Relaxed structures: Pd5GaAs

In Pd5GaAs, one Ga atom in 4 was replaced by Zn, Ge or Cd. All runs used one cell of 28 atoms, in which the atoms and the lattice relaxed.

Pd5GaAs (P4/mmm), relaxed in PBEsol (VASP):
{"group": "P4/mmm", "cell": {"a": 3.932, "c": 6.839}, "sites": [["As", "1b", 0, 0, 0.5], ["Ga", "1c", 0.5, 0.5, 0], ["Pd", "1a", 0, 0, 0], ["Pd", "4i", 0, 0.5, 0.2789]]}

Zn substituting for Ga in Pd5GaAs (P4/mmm), 1 in 4, relaxed in PBEsol (VASP):
{"group": "I4/mmm", "cell": {"a": 7.868, "c": 13.662}, "sites": [["As", "8f", 0.25, 0.25, 0.25], ["Ga", "2a", 0, 0, 0], ["Ga", "4c", 0, 0.5, 0], ["Pd", "8h", 0.2497, 0.2497, 0], ["Pd", "16n", 0, 0.2498, 0.1395], ["Pd", "16n", 0, 0.2505, 0.3605], ["Zn", "2b", 0, 0, 0.5]]}

Ge substituting for Ga in Pd5GaAs (P4/mmm), 1 in 4, relaxed in PBEsol (VASP):
{"group": "I4/mmm", "cell": {"a": 7.865, "c": 13.7}, "sites": [["As", "8f", 0.25, 0.25, 0.25], ["Ga", "2a", 0, 0, 0], ["Ga", "4c", 0, 0.5, 0], ["Ge", "2b", 0, 0, 0.5], ["Pd", "8h", 0.2496, 0.2496, 0.5], ["Pd", "16n", 0, 0.2499, 0.3603], ["Pd", "16n", 0, 0.2502, 0.1392]]}

Cd substituting for Ga in Pd5GaAs (P4/mmm), 1 in 4, relaxed in PBEsol (VASP):
{"group": "I4/mmm", "cell": {"a": 7.893, "c": 13.734}, "sites": [["As", "8f", 0.25, 0.25, 0.25], ["Cd", "2a", 0, 0, 0], ["Ga", "2b", 0, 0, 0.5], ["Ga", "4c", 0, 0.5, 0], ["Pd", "8h", 0.2453, 0.2453, 0.5], ["Pd", "16n", 0, 0.2483, 0.3593], ["Pd", "16n", 0, 0.2558, 0.1411]]}
